Relaxed structures: LaScGeO5

In LaScGeO5, one La atom in 4 was replaced by Y, Zr or Ba. All runs used one cell of 32 atoms, in which the atoms and the lattice relaxed.

LaScGeO5 (C2/c), relaxed in PBEsol:
{"group": "C2/c", "cell": {"a": 6.843, "b": 9.264, "c": 7.245, "beta": 111.73}, "sites": [["Ge", "4e", 0, 0.3223, 0.25], ["La", "4e", 0, 0.3279, 0.75], ["O", "4e", 0, 0.0875, 0.75], ["O", "8f", 0.1118, 0.2126, 0.1149], ["O", "8f", 0.1762, 0.4394, 0.4269], ["Sc", "4a", 0, 0, 0]]}

LaScGeO5 (C2/c), relaxed in r2SCAN+D3(BJ):
{"group": "C2/c", "cell": {"a": 6.838, "b": 9.285, "c": 7.239, "beta": 111.5}, "sites": [["Ge", "4e", 0, 0.3212, 0.25], ["La", "4e", 0, 0.3289, 0.75], ["O", "4e", 0, 0.0876, 0.75], ["O", "8f", 0.1119, 0.2119, 0.1166], ["O", "8f", 0.1752, 0.4365, 0.4269], ["Sc", "4a", 0, 0, 0]]}

Y substituting for La in LaScGeO5 (C2/c), 1 in 4, relaxed in HSE06:
32
Lattice="-6.856 0 0.0104 0.6887 -4.6107 6.7346 0.6887 4.6107 6.7346" pbc="T T T"
O -0.698 -0.799 1.672
O -3.329 -0.549 2.841
Sc -1.327 -0.006 3.389
O -6.166 0.439 3.913
O -0.855 -1.945 4.239
O -4.371 2.62 4.175
Ge -2.054 -2.94 5.055
Y -5.482 -1.642 5.06
O -2.054 0.811 5.055
Ge -5.482 1.577 5.06
La -2.054 3.022 5.055
O -3.254 -1.945 5.87
O 0.262 2.62 5.935
O -4.799 0.439 6.207
O -1.367 -4.016 6.262
Sc 0.685 -4.596 6.726
Sc -2.782 -0.006 6.721
O -0.78 -0.549 7.269
O -4.183 4.065 7.282
O -5.725 -2.593 7.453
O -2.356 1.967 7.514
La -3.38 -3.019 8.399
Ge 0.018 -1.624 8.393
O -3.411 -0.799 8.438
La -0.041 1.591 8.445
Ge -3.439 2.987 8.451
O -1.065 -2.644 9.33
O -4.552 2.018 9.401
O 0.762 -0.545 9.563
Sc -4.105 0.015 10.118
O -2.053 0.595 10.582
O -4.794 0.84 11.795

Y substituting for La in LaScGeO5 (C2/c), 1 in 4, relaxed in PBEsol:
32
Lattice="-6.8121 0 -0.0002 0.6946 -4.6043 6.6958 0.6946 4.6043 6.6958" pbc="T T T"
O -0.696 -0.809 1.66
O -3.315 -0.545 2.853
Sc -1.312 -0.006 3.368
O -6.103 0.432 3.848
O -4.32 2.624 4.133
O -0.823 -1.935 4.207
Ge -2.034 -2.935 5.022
Y -5.44 -1.629 5.022
O -2.034 0.82 5.022
Ge -5.44 1.575 5.022
La -2.034 3.029 5.022
O -3.244 -1.935 5.837
O 0.252 2.624 5.91
O -4.777 0.432 6.195
O -1.362 -4.011 6.256
Sc 0.69 -4.59 6.686
Sc -2.756 -0.006 6.675
O -0.752 -0.545 7.19
O -4.134 4.062 7.201
O -5.656 -2.594 7.388
O -2.313 1.957 7.456
La -3.344 -3.025 8.343
Ge 0.031 -1.622 8.342
O -3.371 -0.809 8.383
La -0.029 1.579 8.397
Ge -3.404 2.982 8.397
O -1.06 -2.647 9.283
O -4.528 2.011 9.351
O 0.761 -0.542 9.538
Sc -4.062 0.014 10.053
O -2.011 0.593 10.483
O -4.745 0.842 11.717

Y substituting for La in LaScGeO5 (C2/c), 1 in 4, relaxed in r2SCAN:
32
Lattice="-6.838 0 -0.0059 0.7028 -4.6219 6.7285 0.7028 4.6219 6.7285" pbc="T T T"
O -0.697 -0.807 1.667
O -3.324 -0.568 2.853
Sc -1.314 -0.006 3.383
O -6.126 0.453 3.874
O -0.831 -1.939 4.238
O -4.342 2.634 4.161
Ge -2.037 -2.938 5.044
Y -5.456 -1.634 5.041
O -2.037 0.821 5.044
Ge -5.456 1.587 5.041
La -2.037 3.043 5.044
O -3.244 -1.939 5.85
O 0.268 2.634 5.928
O -4.786 0.453 6.208
O -1.361 -4.007 6.272
Sc 0.699 -4.608 6.719
Sc -2.76 -0.006 6.705
O -0.75 -0.568 7.235
O -4.144 4.058 7.245
O -5.681 -2.604 7.428
O -2.325 1.962 7.503
La -3.35 -3.038 8.381
Ge 0.038 -1.635 8.381
O -3.378 -0.807 8.421
La -0.021 1.584 8.436
Ge -3.41 2.987 8.436
O -1.046 -2.66 9.314
O -4.529 2.018 9.383
O 0.773 -0.564 9.571
Sc -4.071 0.014 10.098
O -2.01 0.615 10.545
O -4.753 0.844 11.77

Y substituting for La in LaScGeO5 (C2/c), 1 in 4, relaxed in r2SCAN+D3(BJ):
32
Lattice="-6.8057 0 -0.0136 0.7071 -4.6133 6.7011 0.7071 4.6133 6.7011" pbc="T T T"
O -0.694 -0.81 1.658
O -3.315 -0.574 2.854
Sc -1.305 -0.007 3.368
O -6.084 0.457 3.839
O -4.313 2.633 4.138
O -0.817 -1.931 4.22
Ge -2.022 -2.929 5.021
Y -5.425 -1.623 5.014
O -2.022 0.826 5.021
Ge -5.425 1.586 5.014
La -2.022 3.046 5.021
O -3.227 -1.931 5.822
O 0.269 2.633 5.904
O -4.765 0.457 6.189
O -1.353 -3.993 6.254
Sc 0.704 -4.599 6.691
Sc -2.739 -0.007 6.673
O -0.729 -0.574 7.188
O -4.108 4.044 7.197
O -5.638 -2.604 7.393
O -2.299 1.954 7.469
La -3.328 -3.039 8.345
Ge 0.047 -1.635 8.346
O -3.349 -0.81 8.383
La -0.009 1.574 8.397
Ge -3.383 2.978 8.396
O -1.038 -2.659 9.273
O -4.504 2.009 9.335
O 0.771 -0.57 9.546
Sc -4.041 0.014 10.051
O -1.983 0.62 10.489
O -4.718 0.848 11.715

Zr substituting for La in LaScGeO5 (C2/c), 1 in 4, spin-polarized, relaxed in HSE06:
32
Lattice="-6.8743 0 0.0394 0.6621 -4.5807 6.7521 0.6621 4.5807 6.7521" pbc="T T T"
O -0.684 -0.763 1.665
O -3.304 -0.515 2.779
Sc -1.34 -0.012 3.403
O -6.188 0.334 3.995
O -0.886 -1.957 4.211
O -4.416 2.588 4.215
Ge -2.081 -2.916 5.079
Zr -5.518 -1.651 5.099
O -2.081 0.777 5.079
Ge -5.518 1.53 5.099
La -2.081 2.988 5.079
O -3.277 -1.957 5.947
O 0.254 2.588 5.942
O -4.849 0.334 6.202
O -1.379 -3.998 6.271
Sc 0.655 -4.55 6.75
Sc -2.823 -0.012 6.755
O -4.239 4.059 7.295
O -0.859 -0.515 7.379
O -5.755 -2.561 7.526
O -2.426 1.964 7.521
La -3.387 -2.986 8.393
Ge 0.002 -1.6 8.437
O -3.478 -0.763 8.493
La -0.114 1.595 8.517
Ge -3.503 2.98 8.473
O -1.074 -2.617 9.389
O -4.62 2.019 9.423
O 0.739 -0.522 9.615
Sc -4.155 0.03 10.16
O -2.121 0.582 10.638
O -4.856 0.946 11.851

Zr substituting for La in LaScGeO5 (C2/c), 1 in 4, spin-polarized, relaxed in PBEsol:
32
Lattice="-6.8289 0 0.0341 0.6627 -4.5751 6.7097 0.6627 4.5751 6.7097" pbc="T T T"
O -0.681 -0.776 1.656
O -3.277 -0.506 2.79
Sc -1.318 -0.007 3.385
O -6.113 0.302 3.936
O -0.836 -1.941 4.202
O -4.366 2.59 4.177
Ge -2.064 -2.904 5.045
O -2.064 0.791 5.045
La -2.064 2.998 5.045
Zr -5.478 -1.652 5.062
Ge -5.478 1.521 5.062
O -3.291 -1.941 5.888
O 0.238 2.59 5.913
O -4.844 0.302 6.188
O -1.395 -3.987 6.278
Sc 0.651 -4.548 6.708
Sc -2.809 -0.007 6.705
O -4.201 4.063 7.225
O -0.851 -0.506 7.3
O -5.688 -2.552 7.44
O -2.404 1.954 7.463
La -3.34 -2.993 8.328
Ge 0.015 -1.595 8.371
O -3.446 -0.776 8.434
Ge -3.48 2.981 8.429
La -0.125 1.582 8.472
O -1.061 -2.621 9.336
O -4.605 2.023 9.394
O 0.736 -0.512 9.575
Sc -4.115 0.027 10.092
O -2.07 0.588 10.522
O -4.815 0.938 11.772

Zr substituting for La in LaScGeO5 (C2/c), 1 in 4, spin-polarized, relaxed in r2SCAN:
32
Lattice="-6.8566 0 0.0243 0.6752 -4.5899 6.7497 0.6752 4.5899 6.7497" pbc="T T T"
O -0.677 -0.769 1.662
O -3.29 -0.531 2.783
Sc -1.325 -0.011 3.399
O -6.144 0.343 3.958
O -0.858 -1.951 4.216
O -4.388 2.6 4.204
Ge -2.065 -2.91 5.071
Zr -5.493 -1.649 5.084
O -2.065 0.785 5.071
Ge -5.493 1.538 5.084
La -2.065 3.007 5.071
O -3.271 -1.951 5.927
O 0.258 2.6 5.939
O -4.842 0.343 6.209
O -1.376 -3.987 6.286
Sc 0.668 -4.56 6.746
Sc -2.805 -0.011 6.743
O -4.203 4.052 7.264
O -0.839 -0.531 7.36
O -5.712 -2.57 7.505
O -2.4 1.959 7.512
La -3.355 -3.002 8.382
Ge 0.023 -1.61 8.43
O -3.452 -0.769 8.481
La -0.099 1.588 8.51
Ge -3.477 2.98 8.462
O -1.055 -2.631 9.38
O -4.599 2.02 9.412
O 0.749 -0.538 9.628
Sc -4.122 0.03 10.146
O -2.079 0.603 10.607
O -4.818 0.947 11.833

Zr substituting for La in LaScGeO5 (C2/c), 1 in 4, spin-polarized, relaxed in r2SCAN+D3(BJ):
32
Lattice="-6.8238 0 0.0175 0.6786 -4.5827 6.721 0.6786 4.5827 6.721" pbc="T T T"
O -0.672 -0.775 1.654
O -3.275 -0.534 2.778
Sc -1.312 -0.011 3.384
O -6.098 0.349 3.92
O -0.841 -1.942 4.204
O -4.358 2.599 4.182
Ge -2.05 -2.902 5.047
O -2.05 0.789 5.047
La -2.05 3.011 5.047
Zr -5.462 -1.645 5.056
Ge -5.462 1.537 5.056
O -3.259 -1.942 5.89
O 0.258 2.599 5.912
O -4.825 0.349 6.192
O -1.372 -3.974 6.27
Sc 0.671 -4.554 6.717
Sc -2.788 -0.011 6.711
O -4.169 4.039 7.216
O -0.825 -0.534 7.317
O -5.672 -2.568 7.465
O -2.376 1.952 7.478
La -3.331 -3.006 8.347
Ge 0.03 -1.609 8.393
O -3.428 -0.775 8.441
Ge -3.452 2.973 8.423
La -0.09 1.577 8.469
O -1.045 -2.631 9.337
O -4.573 2.015 9.369
O 0.747 -0.543 9.6
Sc -4.092 0.029 10.099
O -2.049 0.609 10.546
O -4.783 0.946 11.777

Ba substituting for La in LaScGeO5 (C2/c), 1 in 4, spin-polarized, relaxed in HSE06:
32
Lattice="-6.9212 0 0.0397 0.6656 -4.6773 6.8821 0.6656 4.6773 6.8821" pbc="T T T"
Sc -0.03 -0.027 0.131
O -0.686 -0.807 1.773
O -3.417 -0.544 2.842
Sc -1.422 -0.008 3.459
O -6.367 0.751 4.006
O -1.092 -2.058 4.119
O -4.426 2.706 4.226
Ge -2.096 -3.025 5.176
Ba -5.557 -1.491 5.196
O -2.096 0.752 5.176
Ge -5.557 1.753 5.196
La -2.096 3.012 5.176
O 0.234 2.706 6.127
O -1.182 -4.155 6.168
O -3.101 -2.058 6.234
O -4.747 0.751 6.386
Sc -2.771 -0.008 6.894
O -0.776 -0.544 7.511
O -4.24 4.122 7.451
O -2.32 2.017 7.676
O -5.872 -2.741 7.832
La 0.036 1.617 8.544
O -3.507 -0.807 8.58
Ge -3.469 3.004 8.582
La -3.563 -3.06 8.691
Ge -0.058 -1.673 8.653
O -4.576 1.937 9.442
O -1.207 -2.66 9.559
O 0.713 -0.555 9.784
Sc -4.162 -0.027 10.222
O -2.345 0.522 11.067
O -4.891 0.601 12.078

Ba substituting for La in LaScGeO5 (C2/c), 1 in 4, spin-polarized, relaxed in PBEsol:
32
Lattice="-6.8385 0 -0.0217 0.7186 -4.6739 6.8576 0.7186 4.6739 6.8576" pbc="T T T"
Sc -6.803 -0.024 0.063
O -0.641 -0.811 1.732
O -3.363 -0.544 2.842
Sc -1.37 -0.009 3.409
O -6.214 0.746 3.872
O -1.034 -2.044 4.046
O -4.311 2.709 4.173
Ge -2.025 -2.997 5.135
Ba -5.445 -1.518 5.124
O -2.025 0.757 5.135
Ge -5.445 1.728 5.124
La -2.025 3.016 5.135
O -1.068 -4.138 6.102
O 0.26 2.709 6.097
O -3.017 -2.044 6.224
O -4.675 0.746 6.377
Sc -2.681 -0.009 6.861
O -4.055 4.116 7.342
O -0.688 -0.544 7.428
O -2.185 1.996 7.615
O -5.717 -2.744 7.728
O -3.41 -0.811 8.538
La 0.147 1.611 8.454
Ge -3.332 2.999 8.523
Ge -0.001 -1.675 8.604
La -3.479 -3.062 8.673
O -4.454 1.93 9.378
O -1.148 -2.678 9.512
O 0.723 -0.558 9.786
Sc -4.086 -0.024 10.185
O -2.264 0.536 11.026
O -4.726 0.638 11.982

Ba substituting for La in LaScGeO5 (C2/c), 1 in 4, spin-polarized, relaxed in r2SCAN:
32
Lattice="-6.8828 0 0.0006 0.7008 -4.6916 6.8852 0.7008 4.6916 6.8852" pbc="T T T"
Sc -0.003 -0.026 0.114
O -0.656 -0.812 1.76
O -3.393 -0.562 2.846
Sc -1.393 -0.01 3.441
O -6.284 0.77 3.938
O -1.059 -2.056 4.096
O -4.365 2.723 4.208
Ge -2.055 -3.018 5.164
Ba -5.497 -1.499 5.164
O -2.055 0.758 5.164
Ge -5.497 1.757 5.164
La -2.055 3.034 5.164
O 0.255 2.723 6.12
O -1.121 -4.145 6.151
O -3.052 -2.056 6.232
O -4.709 0.77 6.391
Sc -2.717 -0.01 6.887
O -4.138 4.114 7.402
O -0.718 -0.562 7.482
O -2.244 2.007 7.669
O -5.789 -2.754 7.791
La 0.102 1.613 8.518
Ge -0.018 -1.687 8.647
O -3.455 -0.812 8.569
Ge -3.392 3.005 8.567
La -3.512 -3.078 8.695
O -4.504 1.937 9.423
O -1.166 -2.684 9.545
O 0.728 -0.577 9.812
Sc -4.108 -0.026 10.214
O -2.289 0.546 11.062
O -4.796 0.619 12.05

Ba substituting for La in LaScGeO5 (C2/c), 1 in 4, spin-polarized, relaxed in r2SCAN+D3(BJ):
32
Lattice="-6.8503 0 -0.0083 0.7064 -4.6834 6.8591 0.7064 4.6834 6.8591" pbc="T T T"
Sc -0.002 -0.026 0.113
O -0.643 -0.817 1.754
O -3.377 -0.567 2.84
Sc -1.381 -0.01 3.426
O -6.24 0.775 3.9
O -1.038 -2.051 4.082
O -4.334 2.725 4.189
Ge -2.039 -3.011 5.141
Ba -5.464 -1.49 5.137
O -2.039 0.76 5.141
Ge -5.464 1.757 5.137
La -2.039 3.037 5.141
O -1.117 -4.135 6.142
O 0.256 2.725 6.094
O -3.04 -2.051 6.201
O -4.689 0.775 6.374
Sc -2.697 -0.01 6.857
O -0.701 -0.567 7.442
O -4.097 4.102 7.353
O -2.218 1.997 7.638
O -5.748 -2.751 7.749
O -3.435 -0.817 8.528
La 0.113 1.603 8.485
Ge -3.364 2.997 8.529
Ge -0.008 -1.686 8.613
La -3.485 -3.081 8.657
O -4.474 1.932 9.384
O -1.154 -2.686 9.503
O 0.725 -0.581 9.788
Sc -4.076 -0.026 10.17
O -2.254 0.549 11
O -4.758 0.628 11.996
